Crystal record: Ca5Cd4Sn (P4/mmm)

This crystal was modelled from Ca5In4Sn (P4/mmm) by replacing In by Cd.

The geometry is from r2SCAN (our DFT code, 500 eV cutoff) under symmetry constraints. Values from the hybrid HSE06 (our DFT code), PBEsol (our DFT code) and the machine-learned potential MACE-MPA-0 follow a separate relaxation.

Computing times, on virtual CPUs of a shared Intel Xeon server
Method | k-points | One run
r2SCAN (our DFT code) | 8×8×2 | 2 min on 1 CPU
PBEsol (our DFT code) | 8×8×2 | 68 s on 1 CPU
r2SCAN+SOC (our DFT code) | 8×8×2 | 2.1 min on 2 CPUs
HSE06 (our DFT code) | 8×8×2 | 62 s on 8 CPUs
MACE-MPA-0 | n/a | under 1 s on 1 CPU
One run is the wall time to compute the 10-atom cell from scratch, at fixed geometry with those k-points, plus any analysis of its bands, orbitals and charges, which differs between methods.

HSE06 tends to make a metal's bands too wide and its moments too large, so a GGA is often nearer to measurement. The density of states is a broadened average over interpolated bands, and can be 20% or more from the value at the Fermi level itself.

The crystal is tetragonal (P4/mmm). Its primitive cell in extended XYZ format, in Å:
10
Lattice="3.7983 0 0 0 3.7983 0 0 0 19.2566" pbc="T T T"
Ca 0 0 0
Ca 0 0 3.835
Ca 0 0 15.422
Ca 0 0 7.665
Ca 0 0 11.592
Cd 1.899 1.899 1.903
Cd 1.899 1.899 17.353
Cd 1.899 1.899 5.724
Cd 1.899 1.899 13.533
Sn 1.899 1.899 9.628

Property | r2SCAN | HSE06 | PBEsol | MACE-MPA-0
Formation energy (eV/atom) | −0.443 | −0.393 | −0.427 | −0.425
Volume per atom (Å³) | 27.78 | 28.54 | 26.78 | 28.52
Bulk modulus (GPa) | n/a | n/a | n/a | 29
Density of states at E_F (states/eV per atom) | 0.57 | 0.51 | 0.63 | n/a

It has no band gap in r2SCAN, and the states at the Fermi level are mainly Cd p and Ca d. It has none in HSE06 either. r2SCAN-L in the program VASP has no result, as it failed a test of convergence.

At 0 K, MACE-MPA-0 finds no imaginary vibration in a supercell of 40 atoms.